Relaxed structures: Bi

Films of Bi with (0001) faces were cut to different thicknesses. Each has the bulk's composition, and bare surfaces. The in-plane lattice was held at the bulk's, and all atoms relaxed.

The (0001) surface of Bi (R-3m), 3.8 Å film, relaxed in LDA (VASP):
2
Lattice="4.5004 0 0 -2.2502 3.8974 0 0 0 14.6225" pbc="T T F"
Bi 2.25 1.299 6.509
Bi 0 0 8.113
